Relaxed structures: Ga5Al3N8

The amount of Eu in Ga5Al3N8 was varied, by putting it in place of one Al atom (site 2 of 3) in cells of 48 and 32 atoms. In each cell the atoms and the lattice relaxed.

Ga5Al3N8 (R3m), relaxed in PBEsol:
{"group": "R3m", "cell": {"a": 3.149, "c": 61.723}, "sites": [["Al", "3a", 0, 0, 0.126], ["Al", "3a", 0, 0, 0.5001], ["Al", "3a", 0, 0, 0.874], ["Ga", "3a", 0, 0, 0.2488], ["Ga", "3a", 0, 0, 0.3756], ["Ga", "3a", 0, 0, 0.6244], ["Ga", "3a", 0, 0, 0.7512], ["Ga", "3a", 0, 0, 0], ["N", "3a", 0, 0, 0.0315], ["N", "3a", 0, 0, 0.1568], ["N", "3a", 0, 0, 0.2803], ["N", "3a", 0, 0, 0.4071], ["N", "3a", 0, 0, 0.5308], ["N", "3a", 0, 0, 0.6559], ["N", "3a", 0, 0, 0.783], ["N", "3a", 0, 0, 0.9046]]}

Ga5Al3N8 (R3m), relaxed in PBE0:
{"group": "R3m", "cell": {"a": 3.145, "c": 61.664}, "sites": [["Al", "3a", 0, 0, 0.1261], ["Al", "3a", 0, 0, 0.5001], ["Al", "3a", 0, 0, 0.874], ["Ga", "3a", 0, 0, 0.2487], ["Ga", "3a", 0, 0, 0.3756], ["Ga", "3a", 0, 0, 0.6243], ["Ga", "3a", 0, 0, 0.7513], ["Ga", "3a", 0, 0, 0], ["N", "3a", 0, 0, 0.0315], ["N", "3a", 0, 0, 0.1568], ["N", "3a", 0, 0, 0.2803], ["N", "3a", 0, 0, 0.4072], ["N", "3a", 0, 0, 0.5308], ["N", "3a", 0, 0, 0.6559], ["N", "3a", 0, 0, 0.7831], ["N", "3a", 0, 0, 0.9045]]}

Eu substituting for Al (site 2 of 3) in Ga5Al3N8 (R3m), 11.1% Eu, spin-polarized, relaxed in PBEsol:
48
Lattice="0 -5.5064 0 -4.7687 2.7532 -0.0001 1.5893 -0.9176 -20.7091" pbc="T T T"
N -3.18 -1.836 -20.059
N 0 -1.834 -20.059
N -1.589 0.917 -20.064
Ga -3.18 -1.835 -18.107
Ga 0 -1.835 -18.107
Ga -1.59 0.918 -18.116
N -1.59 -2.757 -17.464
N -3.176 0.002 -17.464
N -0.003 0.002 -17.464
Ga -1.59 -2.763 -15.515
Ga -3.171 0.005 -15.515
Ga -0.009 0.005 -15.515
N 0.016 -3.661 -14.859
N -1.59 -0.937 -14.859
N -3.196 1.845 -14.859
Al 0.011 -3.664 -12.967
Al -1.59 -0.93 -12.967
Al -3.19 1.842 -12.967
N -1.59 0.918 -12.511
N -3.18 -1.835 -12.294
N 0 -1.835 -12.294
Al -3.179 -1.836 -10.354
Al 0 -1.836 -10.354
Eu -1.589 0.918 -10.267
N -1.589 -2.447 -9.63
N -3.444 -0.153 -9.63
N 0.265 -0.153 -9.63
Al -1.59 -2.688 -7.753
Al -3.236 -0.033 -7.753
Al 0.057 -0.033 -7.752
N -0.037 -3.692 -7.159
N -1.59 -0.875 -7.159
N -3.142 1.814 -7.159
Ga -0.013 -3.678 -5.198
Ga -1.59 -0.903 -5.198
Ga -3.166 1.828 -5.198
N -3.179 -1.836 -4.556
N 0 -1.835 -4.556
N -1.59 0.918 -4.524
Ga -3.179 -1.836 -2.602
Ga 0 -1.835 -2.601
Ga -1.59 0.918 -2.584
N -1.589 -2.75 -1.949
N -3.182 -0.002 -1.949
N 0.002 -0.001 -1.949
Ga -1.589 -2.751 0.002
Ga -3.181 -0.002 0.001
Ga -4.768 2.753 0.001

Eu substituting for Al (site 2 of 3) in Ga5Al3N8 (R3m), 11.1% Eu, spin-polarized, relaxed in r2SCAN:
48
Lattice="0 -5.5047 0 -4.7672 2.7524 0 1.5891 -0.9175 -20.709" pbc="T T T"
N -3.179 -1.835 -20.059
N 0 -1.834 -20.059
N -1.588 0.917 -20.065
Ga -3.178 -1.835 -18.108
Ga 0 -1.835 -18.108
Ga -1.589 0.917 -18.117
N -1.589 -2.756 -17.464
N -3.175 0.002 -17.464
N -0.003 0.002 -17.463
Ga -1.589 -2.763 -15.516
Ga -3.169 0.005 -15.516
Ga -0.009 0.005 -15.516
N 0.018 -3.659 -14.857
N -1.589 -0.938 -14.857
N -3.196 1.845 -14.857
Al 0.013 -3.662 -12.97
Al -1.589 -0.932 -12.97
Al -3.191 1.842 -12.97
N -1.589 0.917 -12.525
N -3.178 -1.835 -12.286
N 0 -1.835 -12.286
Al -3.178 -1.835 -10.338
Al 0 -1.835 -10.338
Eu -1.589 0.917 -10.282
N -1.589 -2.449 -9.626
N -3.441 -0.152 -9.626
N 0.263 -0.152 -9.626
Al -1.589 -2.686 -7.753
Al -3.236 -0.033 -7.753
Al 0.058 -0.033 -7.753
N -0.036 -3.691 -7.161
N -1.589 -0.876 -7.161
N -3.142 1.814 -7.161
Ga -0.013 -3.677 -5.199
Ga -1.589 -0.903 -5.199
Ga -3.165 1.827 -5.199
N -3.178 -1.835 -4.556
N 0 -1.835 -4.556
N -1.589 0.917 -4.525
Ga -3.178 -1.835 -2.603
Ga 0 -1.835 -2.603
Ga -1.589 0.918 -2.586
N -1.589 -2.749 -1.949
N -3.181 -0.002 -1.949
N 0.002 -0.001 -1.949
Ga -1.588 -2.75 0
Ga -3.18 -0.002 0
Ga -4.767 2.752 0

Eu substituting for Al (site 2 of 3) in Ga5Al3N8 (R3m), 11.1% Eu, spin-polarized, relaxed in PBE0:
48
Lattice="0 -5.5017 0 -4.7645 2.7508 0 1.588 -0.9169 -20.7002" pbc="T T T"
N -1.588 0.917 -20.055
N -3.177 -1.834 -20.049
N 0 -1.833 -20.049
Ga -3.177 -1.834 -18.099
Ga 0 -1.834 -18.099
Ga -1.588 0.917 -18.108
N -1.588 -2.755 -17.454
N -3.173 0.002 -17.454
N -0.003 0.002 -17.453
Ga -1.588 -2.761 -15.507
Ga -3.167 0.005 -15.507
Ga -0.009 0.005 -15.506
N 0.018 -3.657 -14.849
N -1.588 -0.938 -14.849
N -3.194 1.844 -14.849
Al 0.014 -3.659 -12.966
Al -1.588 -0.934 -12.966
Al -3.191 1.842 -12.966
N -1.588 0.917 -12.516
N -3.176 -1.834 -12.279
N 0 -1.834 -12.279
Al -3.176 -1.834 -10.328
Al 0 -1.834 -10.328
Eu -1.588 0.917 -10.286
N -1.588 -2.459 -9.626
N -3.429 -0.146 -9.626
N 0.253 -0.146 -9.626
Al -1.588 -2.683 -7.753
Al -3.235 -0.034 -7.753
Al 0.058 -0.034 -7.752
N -0.036 -3.688 -7.158
N -1.588 -0.875 -7.158
N -3.14 1.813 -7.158
Ga -0.013 -3.675 -5.199
Ga -1.588 -0.902 -5.199
Ga -3.164 1.827 -5.199
N -3.176 -1.834 -4.555
N 0 -1.834 -4.555
N -1.588 0.917 -4.525
Ga -3.176 -1.834 -2.602
Ga 0 -1.834 -2.602
Ga -1.588 0.917 -2.586
N -1.588 -2.748 -1.948
N -3.179 -0.002 -1.948
N 0.002 -0.001 -1.948
Ga -1.587 -2.749 0
Ga -3.178 -0.002 0
Ga -4.764 2.75 0

Eu substituting for Al (site 2 of 3) in Ga5Al3N8 (R3m), 11.1% Eu, spin-polarized, relaxed in HSE06:
48
Lattice="0 -5.5028 0 -4.7655 2.7514 0 1.5884 -0.917 -20.7046" pbc="T T T"
N -3.178 -1.835 -20.053
N 0 -1.833 -20.053
N -1.588 0.917 -20.059
Ga -3.177 -1.834 -18.103
Ga 0 -1.834 -18.103
Ga -1.588 0.917 -18.112
N -1.589 -2.755 -17.457
N -3.174 0.002 -17.457
N -0.003 0.002 -17.457
Ga -1.589 -2.762 -15.51
Ga -3.168 0.005 -15.51
Ga -0.009 0.005 -15.509
N 0.018 -3.658 -14.852
N -1.589 -0.938 -14.852
N -3.195 1.845 -14.852
Al 0.014 -3.66 -12.968
Al -1.589 -0.934 -12.968
Al -3.192 1.843 -12.968
N -1.589 0.917 -12.518
N -3.177 -1.834 -12.282
N 0 -1.834 -12.282
Al -3.177 -1.834 -10.331
Al 0 -1.834 -10.331
Eu -1.589 0.917 -10.288
N -1.589 -2.46 -9.628
N -3.429 -0.146 -9.628
N 0.252 -0.146 -9.628
Al -1.589 -2.684 -7.755
Al -3.235 -0.034 -7.755
Al 0.058 -0.034 -7.755
N -0.036 -3.689 -7.16
N -1.589 -0.876 -7.16
N -3.141 1.814 -7.161
Ga -0.013 -3.676 -5.2
Ga -1.589 -0.903 -5.2
Ga -3.165 1.827 -5.201
N -3.177 -1.834 -4.557
N 0 -1.834 -4.557
N -1.589 0.917 -4.527
Ga -3.177 -1.834 -2.603
Ga 0 -1.834 -2.603
Ga -1.589 0.917 -2.587
N -1.588 -2.748 -1.949
N -3.18 -0.002 -1.949
N 0.002 -0.001 -1.949
Ga -1.588 -2.749 0
Ga -3.178 -0.002 0
Ga -4.765 2.751 0

Eu substituting for Al (site 2 of 3) in Ga5Al3N8 (R3m), 16.7% Eu, spin-polarized, relaxed in PBEsol:
32
Lattice="-1.5863 2.7476 0 1.5863 2.7476 0 0 -1.8317 -42.0403" pbc="T T T"
N 0 0 -41.647
Ga 0 0 -39.697
N 0 1.832 -39.048
Ga 0 1.832 -37.098
N 0 3.663 -36.441
Al 0 3.663 -34.547
N 0 0 -33.944
Eu 0 0 -31.58
N 0 1.832 -30.403
Al 0 1.832 -28.519
N 0 3.663 -27.929
Ga 0 3.663 -25.968
N 0 0 -25.314
Ga 0 0 -23.364
N 0 1.832 -22.715
Ga 0 1.832 -20.765
N 0 3.663 -20.115
Ga 0 3.663 -18.165
N 0 0 -17.516
Ga 0 0 -15.568
N 0 1.832 -14.908
Al 0 1.832 -13.018
N 0 3.663 -12.418
Al 0 3.663 -10.518
N 0 0 -9.912
Al 0 0 -8.012
N 0 1.832 -7.422
Ga 0 1.832 -5.46
N 0 3.663 -4.806
Ga 0 3.663 -2.856
N 0 0 -2.207
Ga 0 0 -0.256

Eu substituting for Al (site 2 of 3) in Ga5Al3N8 (R3m), 16.7% Eu, spin-polarized, relaxed in r2SCAN:
32
Lattice="-1.586 2.747 0 1.586 2.747 0 0 -1.8313 -42.0808" pbc="T T T"
N 0 0 -41.704
Ga 0 0 -39.753
N 0 1.831 -39.105
Ga 0 1.831 -37.154
N 0 3.663 -36.496
Al 0 3.663 -34.605
N 0 0 -34.004
Eu 0 0 -31.607
N 0 1.831 -30.401
Al 0 1.831 -28.523
N 0 3.663 -27.935
Ga 0 3.663 -25.974
N 0 0 -25.319
Ga 0 0 -23.37
N 0 1.831 -22.72
Ga 0 1.831 -20.77
N 0 3.663 -20.121
Ga 0 3.663 -18.171
N 0 0 -17.522
Ga 0 0 -15.573
N 0 1.831 -14.912
Al 0 1.831 -13.026
N 0 3.663 -12.425
Al 0 3.663 -10.529
N 0 0 -9.924
Al 0 0 -8.027
N 0 1.831 -7.439
Ga 0 1.831 -5.477
N 0 3.663 -4.822
Ga 0 3.663 -2.872
N 0 0 -2.223
Ga 0 0 -0.272
